Relaxed structures: Hf3Fe8Sn

In Hf3Fe8Sn, one Fe atom in 24 (site 2 of 4) was replaced by Mn or Cu. All runs used one cell of 36 atoms, in which the atoms and the lattice relaxed.

Hf3Fe8Sn (Cm), spin-polarized, relaxed in PBEsol:
{"group": "Cm", "cell": {"a": 8.425, "b": 4.865, "c": 8.419, "beta": 109.48}, "sites": [["Fe", "2a", 0.0629, 0, 0.6882], ["Fe", "2a", 0.0635, 0.5, 0.1916], ["Fe", "2a", 0.3132, 0.5, 0.4396], ["Fe", "2a", 0.3134, 0, 0.9403], ["Fe", "4b", 0.3127, 0.2498, 0.6881], ["Fe", "4b", 0.314, 0.2495, 0.1916], ["Hf", "2a", 0, 0, 0.0002], ["Hf", "2a", 0.0022, 0.5, 0.5066], ["Hf", "2a", 0.1254, 0, 0.3763], ["Sn", "2a", 0.1271, 0.5, 0.8813]]}

Mn substituting for Fe (site 2 of 4) in Hf3Fe8Sn (Cm), 1 in 24, spin-polarized, relaxed in PBEsol:
36
Lattice="-2.4309 1.4035 7.946 7.2938 -4.2111 0.0004 0.0002 8.4224 -0.0002" pbc="T T T"
Fe 2.433 1.403 0.474
Fe 0.003 5.62 0.473
Fe 4.859 5.61 0.474
Sn 2.433 -1.403 0.947
Sn -0.002 2.809 0.945
Sn 4.863 2.806 0.947
Fe 6.077 -3.507 2.476
Fe 4.862 -1.406 2.472
Fe 1.218 0.702 2.476
Fe 3.647 0.702 2.475
Fe 6.08 0.703 2.472
Fe 2.432 2.805 2.476
Fe 1.214 4.913 2.476
Fe 3.647 4.914 2.479
Fe -0.001 7.019 2.479
Hf 2.433 -1.403 3.92
Hf -0.001 2.808 3.92
Hf 4.863 2.806 3.92
Fe 0.001 0.001 4.453
Mn 4.863 0 4.456
Fe 2.431 4.21 4.453
Hf 2.431 1.404 4.954
Hf 0.001 5.616 4.955
Hf 4.862 5.614 4.955
Fe 1.219 -0.704 6.425
Fe 3.647 -0.703 6.429
Fe 0 1.407 6.425
Fe 4.864 1.405 6.429
Fe -1.215 3.509 6.428
Fe 1.213 3.508 6.425
Fe 3.65 3.508 6.425
Fe 2.431 5.617 6.424
Fe -1.217 7.72 6.424
Hf -2.43 1.404 7.944
Hf 2.432 1.403 7.939
Hf 0 5.614 7.944

Cu substituting for Fe (site 2 of 4) in Hf3Fe8Sn (Cm), 1 in 24, spin-polarized, relaxed in PBEsol:
36
Lattice="-2.4289 1.4023 7.9597 7.2835 -4.2052 -0.0012 0.001 8.4121 0.0006" pbc="T T T"
Hf 2.429 4.207 0.002
Hf 0.001 8.411 0.002
Fe 2.425 1.404 0.476
Fe 0.01 5.619 0.476
Fe 4.852 5.595 0.475
Sn 2.427 -1.402 0.948
Sn 4.857 2.805 0.948
Sn 0.001 2.803 0.958
Fe 4.857 -1.4 2.436
Fe 3.643 0.701 2.433
Fe 6.069 0.7 2.436
Fe 6.064 -3.502 2.486
Fe 1.216 0.706 2.487
Fe 2.425 2.8 2.487
Fe 1.21 4.911 2.488
Fe 3.648 4.91 2.486
Fe 0.002 7.004 2.487
Hf 0.002 2.803 3.926
Hf 4.856 2.808 3.922
Hf 2.426 7.009 3.922
Cu 4.855 0.001 4.455
Fe 2.429 4.208 4.462
Fe 0 8.411 4.463
Hf 2.423 1.405 4.969
Hf 0.005 5.611 4.975
Hf 4.857 5.604 4.975
Fe 1.217 -0.701 6.433
Fe -0.003 1.406 6.433
Fe 1.209 3.506 6.433
Fe 3.644 3.502 6.433
Fe 2.43 5.612 6.434
Fe -1.216 7.708 6.435
Fe 3.636 -0.703 6.461
Fe 4.855 1.409 6.461
Fe -1.21 3.503 6.466
Hf 2.426 1.403 7.945
